Relaxed structures: IrCoSi2

In IrCoSi2, every Ir atom was replaced by Ni or Pt. Each began in the structure of IrCoSi2, and the atoms and the lattice relaxed within its symmetry.

PtCoSi2 (P21), relaxed in PBE (VASP):
{"group": "P2_1", "cell": {"a": 4.587, "b": 4.676, "c": 4.791, "beta": 91.48}, "sites": [["Co", "2a", 0.3359, 0.1703, 0.5829], ["Pt", "2a", 0.1667, 0.8377, 0.0787], ["Si", "2a", 0.1636, 0.6525, 0.5749], ["Si", "2a", 0.354, 0.3395, 0.129]]}

NiCoSi2 (P21), held on the lattice of IrCoSi2, relaxed in PBE (VASP):
{"group": "P2_1", "cell": {"a": 4.6, "b": 4.633, "c": 4.625, "beta": 90.1}, "sites": [["Co", "2a", 0.3869, 0.1416, 0.3555], ["Ni", "2a", 0.1058, 0.36, 0.8609], ["Si", "2a", 0.0972, 0.8423, 0.6526], ["Si", "2a", 0.4104, 0.6561, 0.1607]]}
